Relaxed structures: Sn3Se4Te2

A uniaxial stress strained Sn3Se4Te2 along [11-20]. Positive strain is tensile. Indices refer to the conventional cell of the ordered crystal (P-3m1). The atoms and the rest of the lattice relaxed, so that the only stress is the imposed one.

Sn3Se4Te2 (P-3m1), relaxed in r2SCAN+D3(BJ) (our DFT code):
{"group": "P-3m1", "cell": {"a": 3.918, "c": 19.131}, "sites": [["Se", "2d", "1/3", "2/3", 0.0807], ["Se", "2d", "1/3", "2/3", 0.7643], ["Sn", "1a", 0, 0, 0], ["Sn", "2c", 0, 0, 0.3168], ["Te", "2d", "1/3", "2/3", 0.412]]}

Sn3Se4Te2 (P-3m1), relaxed in rVV10 (our DFT code):
{"group": "P-3m1", "cell": {"a": 4.035, "c": 18.313}, "sites": [["Se", "2d", "1/3", "2/3", 0.0867], ["Se", "2d", "1/3", "2/3", 0.7723], ["Sn", "1a", 0, 0, 0], ["Sn", "2c", 0, 0, 0.3145], ["Te", "2d", "1/3", "2/3", 0.4189]]}

Sn3Se4Te2 (P-3m1), relaxed in LDA (CP2K):
{"group": "P-3m1", "cell": {"a": 3.907, "c": 17.83}, "sites": [["Se", "2d", "1/3", "2/3", 0.0866], ["Se", "2d", "1/3", "2/3", 0.7753], ["Sn", "1a", 0, 0, 0], ["Sn", "2c", 0, 0, 0.3115], ["Te", "2d", "1/3", "2/3", 0.4145]]}

Sn3Se4Te2 (P-3m1), -1.6% uniaxial strain along [11-20], relaxed in r2SCAN+D3(BJ) (our DFT code):
{"group": "C2/m", "cell": {"a": 6.823, "b": 3.855, "c": 19.241, "beta": 90.29}, "sites": [["Se", "4i", 0.1659, 0.5, 0.9193], ["Se", "4i", 0.1691, 0.5, 0.2361], ["Sn", "2a", 0, 0, 0], ["Sn", "4i", 0.0031, 0, 0.3169], ["Te", "4i", 0.1661, 0.5, 0.5878]]}

Sn3Se4Te2 (P-3m1), -1.6% uniaxial strain along [11-20], relaxed in rVV10 (our DFT code):
{"group": "C2/m", "cell": {"a": 6.997, "b": 3.971, "c": 18.581, "beta": 90.47}, "sites": [["Se", "4i", 0.1652, 0.5, 0.9141], ["Se", "4i", 0.1693, 0.5, 0.2287], ["Sn", "2a", 0, 0, 0], ["Sn", "4i", 0.0033, 0, 0.3146], ["Te", "4i", 0.1643, 0.5, 0.5814]]}

Sn3Se4Te2 (P-3m1), -1.6% uniaxial strain along [11-20], relaxed in HSE06+D3(BJ) (our DFT code):
{"group": "C2/m", "cell": {"a": 6.74, "b": 3.812, "c": 18.319, "beta": 90.2}, "sites": [["Se", "4i", 0.1664, 0.5, 0.916], ["Se", "4i", 0.1666, 0.5, 0.2339], ["Sn", "2a", 0, 0, 0], ["Sn", "4i", 0.0001, 0, 0.3183], ["Te", "4i", 0.1691, 0.5, 0.583]]}

Sn3Se4Te2 (P-3m1), -0.8% uniaxial strain along [11-20], relaxed in r2SCAN+D3(BJ) (our DFT code):
{"group": "C2/m", "cell": {"a": 6.804, "b": 3.887, "c": 19.191, "beta": 90.11}, "sites": [["Se", "4i", 0.1663, 0.5, 0.9193], ["Se", "4i", 0.168, 0.5, 0.2359], ["Sn", "2a", 0, 0, 0], ["Sn", "4i", 0.0015, 0, 0.3169], ["Te", "4i", 0.1665, 0.5, 0.5879]]}

Sn3Se4Te2 (P-3m1), -0.8% uniaxial strain along [11-20], relaxed in rVV10 (our DFT code):
{"group": "C2/m", "cell": {"a": 6.993, "b": 4.003, "c": 18.442, "beta": 90.2}, "sites": [["Se", "4i", 0.166, 0.5, 0.9137], ["Se", "4i", 0.1678, 0.5, 0.2283], ["Sn", "2a", 0, 0, 0], ["Sn", "4i", 0.0014, 0, 0.3147], ["Te", "4i", 0.1658, 0.5, 0.5811]]}

Sn3Se4Te2 (P-3m1), -0.8% uniaxial strain along [11-20], relaxed in HSE06+D3(BJ) (our DFT code):
{"group": "C2/m", "cell": {"a": 6.725, "b": 3.843, "c": 18.268, "beta": 90.11}, "sites": [["Se", "4i", 0.1665, 0.5, 0.916], ["Se", "4i", 0.1668, 0.5, 0.2338], ["Sn", "2a", 0, 0, 0], ["Sn", "4i", 0.0003, 0, 0.3182], ["Te", "4i", 0.1677, 0.5, 0.5832]]}

Sn3Se4Te2 (P-3m1), +0.8% uniaxial strain along [11-20], relaxed in r2SCAN+D3(BJ) (our DFT code):
{"group": "C2/m", "cell": {"a": 6.769, "b": 3.95, "c": 19.08, "beta": 90.09}, "sites": [["Se", "4i", 0.1652, 0.5, 0.7645], ["Se", "4i", 0.1669, 0.5, 0.0807], ["Sn", "2a", 0, 0, 0], ["Sn", "4i", 0.0016, 0, 0.3167], ["Te", "4i", 0.1669, 0.5, 0.4117]]}

Sn3Se4Te2 (P-3m1), +0.8% uniaxial strain along [11-20], relaxed in rVV10 (our DFT code) (doubtful: it relaxed to a cell whose proportions differ from the given one's by over 8%):
{"group": "C2/m", "cell": {"a": 6.985, "b": 4.067, "c": 18.195, "beta": 90.17}, "sites": [["Se", "4i", 0.1659, 0.5, 0.7729], ["Se", "4i", 0.1672, 0.5, 0.087], ["Sn", "2a", 0, 0, 0], ["Sn", "4i", 0.0009, 0, 0.3143], ["Te", "4i", 0.1672, 0.5, 0.4189]]}

Sn3Se4Te2 (P-3m1), +0.8% uniaxial strain along [11-20], relaxed in HSE06+D3(BJ) (our DFT code):
{"group": "C2/m", "cell": {"a": 6.696, "b": 3.905, "c": 18.16, "beta": 90.08}, "sites": [["Se", "4i", 0.1664, 0.5, 0.7666], ["Se", "4i", 0.1669, 0.5, 0.084], ["Sn", "2a", 0, 0, 0], ["Sn", "4i", 0.0004, 0, 0.3179], ["Te", "4i", 0.1659, 0.5, 0.4163]]}

Sn3Se4Te2 (P-3m1), +1.6% uniaxial strain along [11-20], relaxed in r2SCAN+D3(BJ) (our DFT code):
{"group": "C2/m", "cell": {"a": 6.758, "b": 3.981, "c": 19.012, "beta": 90.14}, "sites": [["Se", "4i", 0.1646, 0.5, 0.7648], ["Se", "4i", 0.1671, 0.5, 0.0808], ["Sn", "2a", 0, 0, 0], ["Sn", "4i", 0.0022, 0, 0.3165], ["Te", "4i", 0.1661, 0.5, 0.4116]]}

Sn3Se4Te2 (P-3m1), +1.6% uniaxial strain along [11-20], relaxed in HSE06+D3(BJ) (our DFT code):
{"group": "C2/m", "cell": {"a": 6.681, "b": 3.936, "c": 18.106, "beta": 90.19}, "sites": [["Se", "4i", 0.1656, 0.5, 0.7669], ["Se", "4i", 0.1674, 0.5, 0.0841], ["Sn", "2a", 0, 0, 0], ["Sn", "4i", 0.0009, 0, 0.3177], ["Te", "4i", 0.1657, 0.5, 0.4162]]}

Sn3Se4Te2 (P-3m1), +1.6% uniaxial strain along [11-20], other dimensions held, relaxed in r2SCAN+D3(BJ) (our DFT code):
{"group": "C2/m", "cell": {"a": 6.786, "b": 3.981, "c": 19.134, "beta": 90.0}, "sites": [["Se", "4i", 0.1665, 0.5, 0.2359], ["Se", "4i", 0.1667, 0.5, 0.9198], ["Sn", "2a", 0, 0, 0], ["Sn", "4i", 0, 0, 0.6834], ["Te", "4i", 0.1644, 0.5, 0.5891]]}

Sn3Se4Te2 (P-3m1), +1.6% uniaxial strain along [11-20], other dimensions held, relaxed in rVV10 (our DFT code):
{"group": "C2/m", "cell": {"a": 6.989, "b": 4.1, "c": 18.314, "beta": 90.0}, "sites": [["Se", "4i", 0.1644, 0.5, 0.2273], ["Se", "4i", 0.1669, 0.5, 0.9137], ["Sn", "2a", 0, 0, 0], ["Sn", "4i", 0.0019, 0, 0.6861], ["Te", "4i", 0.1667, 0.5, 0.5827]]}

Sn3Se4Te2 (P-3m1), +1.6% uniaxial strain along [11-20], other dimensions held, relaxed in HSE06+D3(BJ) (our DFT code):
{"group": "C2/m", "cell": {"a": 6.709, "b": 3.936, "c": 18.221, "beta": 90.0}, "sites": [["Se", "4i", 0.1658, 0.5, 0.2339], ["Se", "4i", 0.1667, 0.5, 0.9165], ["Sn", "2a", 0, 0, 0], ["Sn", "4i", 0.0006, 0, 0.6821], ["Te", "4i", 0.1657, 0.5, 0.5844]]}
